Computed properties of BiTaSe4 (C2/c)

BiTaSe4 was derived from BiVO4 (Cmmm; itself made from GeO2 by substitution) by replacing V by Ta, then replacing O by Se, then relaxing it anew from a structure of space group C2/c.

PBE: plane-wave DFT (VASP), gave the structure
PET-MAD-S 1.6: machine-learned potential, relaxed for itself
r2SCAN: meta-GGA DFT (VASP), at the PBE geometry

Computing times, on virtual CPUs of a shared server
Method | k-points | One run
PBE (VASP) | 6×6×6 | 3.4 min on 16 CPUs
r2SCAN (VASP) | 6×6×6 | 9.8 min on 16 CPUs
PET-MAD-S 1.6 | n/a | under 1 s on 1 CPU
One run is the wall time to compute the 12-atom cell from scratch, at fixed geometry with those k-points, plus any analysis of its bands, orbitals and charges, which differs between methods.

An atom moved by 1.0 Å as the cell relaxed, so its bonds may not be those that it was built with. The cell's proportions changed by 41% as it relaxed. Spin-orbit coupling is left out of the properties listed below, though the crystal holds Bi.

The crystal is monoclinic (C2/c). Its primitive cell in extended XYZ format, in Å:
12
Lattice="5.369 -9.1011 -0.0812 5.369 9.1011 -0.0812 -5.43 0 4.1069" pbc="T T T"
Se -1.582 -1.452 2.773
Se 4.175 -1.452 3.225
Se 6.89 1.452 1.171
Se 1.133 1.452 0.72
Se 6.862 -3.887 0.728
Se 1.161 -3.887 1.163
Se -1.554 3.887 3.217
Se 4.147 3.887 2.781
Ta 1.296 -5.974 2.999
Ta 4.011 5.974 0.945
Bi 1.296 3.134 2.999
Bi 4.011 -3.134 0.945

Band gap (eV): PBE gives 0.50, r2SCAN gives 0.66
Formation energy (eV/atom): PBE gives −0.480, PET-MAD-S 1.6 gives −0.569
Volume per atom (Å³): PBE gives 32.78, PET-MAD-S 1.6 gives 29.27
Bulk modulus (GPa): PET-MAD-S 1.6 gives 26

In PBE the gap is indirect; the valence edge is mainly Se p; the conduction edge is mainly Ta d and Bi p.

At 0 K, PET-MAD-S 1.6 finds no imaginary vibration in a supercell of 24 atoms.